Relaxed structures: InAl5N6

Biaxial strain was applied to InAl5N6 in the (0001) plane. Positive strain is tensile. Indices refer to the conventional cell of the ordered crystal (P3m1). The atoms and the rest of the lattice relaxed, so that the only stress is the imposed one.

InAl5N6 (P3m1), -1% biaxial strain in the (0001) plane, relaxed in r2SCAN (VASP):
{"group": "P3m1", "cell": {"a": 3.137, "c": 15.536}, "sites": [["Al", "1a", 0, 0, 0.506], ["Al", "1a", 0, 0, 0.8257], ["Al", "1c", "2/3", "1/3", 0.3464], ["Al", "1c", "2/3", "1/3", 0.6659], ["Al", "1c", "2/3", "1/3", 0.9856], ["In", "1a", 0, 0, 0.1639], ["N", "1a", 0, 0, 0.0229], ["N", "1a", 0, 0, 0.3845], ["N", "1a", 0, 0, 0.7042], ["N", "1c", "2/3", "1/3", 0.2264], ["N", "1c", "2/3", "1/3", 0.5444], ["N", "1c", "2/3", "1/3", 0.864]]}

InAl5N6 (P3m1), -1% biaxial strain in the (0001) plane, relaxed in PBEsol (VASP):
{"group": "P3m1", "cell": {"a": 3.143, "c": 15.545}, "sites": [["Al", "1a", 0, 0, 0.5059], ["Al", "1a", 0, 0, 0.826], ["Al", "1c", "2/3", "1/3", 0.3461], ["Al", "1c", "2/3", "1/3", 0.666], ["Al", "1c", "2/3", "1/3", 0.9861], ["In", "1a", 0, 0, 0.1638], ["N", "1a", 0, 0, 0.0234], ["N", "1a", 0, 0, 0.3842], ["N", "1a", 0, 0, 0.7043], ["N", "1c", "2/3", "1/3", 0.2258], ["N", "1c", "2/3", "1/3", 0.5442], ["N", "1c", "2/3", "1/3", 0.8643]]}

InAl5N6 (P3m1), -2% biaxial strain in the (0001) plane, relaxed in r2SCAN (VASP):
{"group": "P3m1", "cell": {"a": 3.105, "c": 15.616}, "sites": [["Al", "1a", 0, 0, 0.5056], ["Al", "1a", 0, 0, 0.8253], ["Al", "1c", "2/3", "1/3", 0.346], ["Al", "1c", "2/3", "1/3", 0.6655], ["Al", "1c", "2/3", "1/3", 0.9853], ["In", "1a", 0, 0, 0.1632], ["N", "1a", 0, 0, 0.0233], ["N", "1a", 0, 0, 0.3849], ["N", "1a", 0, 0, 0.7047], ["N", "1c", "2/3", "1/3", 0.2269], ["N", "1c", "2/3", "1/3", 0.5448], ["N", "1c", "2/3", "1/3", 0.8645]]}

InAl5N6 (P3m1), -2% biaxial strain in the (0001) plane, relaxed in PBEsol (VASP):
{"group": "P3m1", "cell": {"a": 3.111, "c": 15.632}, "sites": [["Al", "1a", 0, 0, 0.5055], ["Al", "1a", 0, 0, 0.8256], ["Al", "1c", "2/3", "1/3", 0.3457], ["Al", "1c", "2/3", "1/3", 0.6656], ["Al", "1c", "2/3", "1/3", 0.9858], ["In", "1a", 0, 0, 0.1629], ["N", "1a", 0, 0, 0.0238], ["N", "1a", 0, 0, 0.3846], ["N", "1a", 0, 0, 0.7048], ["N", "1c", "2/3", "1/3", 0.2263], ["N", "1c", "2/3", "1/3", 0.5447], ["N", "1c", "2/3", "1/3", 0.8648]]}

InAl5N6 (P3m1), -3% biaxial strain in the (0001) plane, relaxed in r2SCAN (VASP):
{"group": "P3m1", "cell": {"a": 3.074, "c": 15.693}, "sites": [["Al", "1a", 0, 0, 0.5052], ["Al", "1a", 0, 0, 0.825], ["Al", "1c", "2/3", "1/3", 0.3456], ["Al", "1c", "2/3", "1/3", 0.6651], ["Al", "1c", "2/3", "1/3", 0.9849], ["In", "1a", 0, 0, 0.1624], ["N", "1a", 0, 0, 0.0237], ["N", "1a", 0, 0, 0.3854], ["N", "1a", 0, 0, 0.7051], ["N", "1c", "2/3", "1/3", 0.2274], ["N", "1c", "2/3", "1/3", 0.5452], ["N", "1c", "2/3", "1/3", 0.8649]]}

InAl5N6 (P3m1), -3% biaxial strain in the (0001) plane, relaxed in PBEsol (VASP):
{"group": "P3m1", "cell": {"a": 3.079, "c": 15.715}, "sites": [["Al", "1a", 0, 0, 0.5051], ["Al", "1a", 0, 0, 0.8252], ["Al", "1c", "2/3", "1/3", 0.3453], ["Al", "1c", "2/3", "1/3", 0.6652], ["Al", "1c", "2/3", "1/3", 0.9854], ["In", "1a", 0, 0, 0.1621], ["N", "1a", 0, 0, 0.0243], ["N", "1a", 0, 0, 0.3851], ["N", "1a", 0, 0, 0.7052], ["N", "1c", "2/3", "1/3", 0.2268], ["N", "1c", "2/3", "1/3", 0.5452], ["N", "1c", "2/3", "1/3", 0.8652]]}

InAl5N6 (P3m1), -3% biaxial strain in the (0001) plane, other dimensions held, relaxed in r2SCAN (VASP):
{"group": "P3m1", "cell": {"a": 3.074, "c": 15.453}, "sites": [["Al", "1a", 0, 0, 0.5058], ["Al", "1a", 0, 0, 0.8253], ["Al", "1c", "2/3", "1/3", 0.3463], ["Al", "1c", "2/3", "1/3", 0.6655], ["Al", "1c", "2/3", "1/3", 0.9851], ["In", "1a", 0, 0, 0.1626], ["N", "1a", 0, 0, 0.0232], ["N", "1a", 0, 0, 0.3851], ["N", "1a", 0, 0, 0.7046], ["N", "1c", "2/3", "1/3", 0.2272], ["N", "1c", "2/3", "1/3", 0.5449], ["N", "1c", "2/3", "1/3", 0.8644]]}

InAl5N6 (P3m1), -3% biaxial strain in the (0001) plane, other dimensions held, relaxed in PBEsol (VASP):
{"group": "P3m1", "cell": {"a": 3.079, "c": 15.456}, "sites": [["Al", "1a", 0, 0, 0.5056], ["Al", "1a", 0, 0, 0.8256], ["Al", "1c", "2/3", "1/3", 0.346], ["Al", "1c", "2/3", "1/3", 0.6656], ["Al", "1c", "2/3", "1/3", 0.9856], ["In", "1a", 0, 0, 0.1624], ["N", "1a", 0, 0, 0.0237], ["N", "1a", 0, 0, 0.3848], ["N", "1a", 0, 0, 0.7047], ["N", "1c", "2/3", "1/3", 0.2266], ["N", "1c", "2/3", "1/3", 0.5448], ["N", "1c", "2/3", "1/3", 0.8646]]}
